Relaxed structures: Ga3AlO6

Shear strain was applied to Ga3AlO6 between [100] and [010]. The strain is the decrease of the right angle between them, in hundredths of a radian. Indices refer to the conventional cell of the ordered crystal (Cm). Only the atoms relaxed in the strained cells.

Ga3AlO6 (Cm), +1.5% shear strain between [100] and [010], relaxed in PBE (VASP):
10
Lattice="0.0228 3.0398 0 1.4112 0.0106 -5.6654 -6.1661 -1.566 0.0001" pbc="T T T"
O -2.907 1.487 -4.993
Ga 0.036 0.015 -4.493
O -5.093 -0.037 -4.198
Al -3.231 -0.029 -3.881
O -1.382 -0.018 -3.235
O -3.402 1.498 -2.52
Ga -1.5 1.512 -1.794
O -5.742 -0.042 -1.458
Ga -4.709 1.472 -1.141
O -1.895 -0.002 -0.613

Ga3AlO6 (Cm), +3% shear strain between [100] and [010], relaxed in PBE (VASP):
10
Lattice="0.0456 3.0398 0 1.4112 0.0212 -5.6654 -6.1775 -1.6122 0.0001" pbc="T T T"
O -2.896 1.453 -4.993
Ga 0.035 0.03 -4.493
O -5.093 -0.074 -4.198
Al -3.232 -0.059 -3.881
O -1.382 -0.037 -3.236
O -3.391 1.476 -2.52
Ga -1.489 1.505 -1.794
O -5.742 -0.084 -1.458
Ga -4.697 1.424 -1.141
O -1.895 -0.003 -0.613

Ga3AlO6 (Cm), +4.5% shear strain between [100] and [010], relaxed in PBE (VASP):
10
Lattice="0.0684 3.0398 0 1.4112 0.0317 -5.6654 -6.1889 -1.6584 0.0001" pbc="T T T"
O -2.886 1.419 -4.993
Ga 0.035 0.044 -4.492
O -5.093 -0.111 -4.199
Al -3.232 -0.089 -3.882
O -1.383 -0.055 -3.236
O -3.379 1.454 -2.519
Ga -1.477 1.498 -1.793
O -5.742 -0.126 -1.457
Ga -4.685 1.376 -1.142
O -1.895 -0.004 -0.613
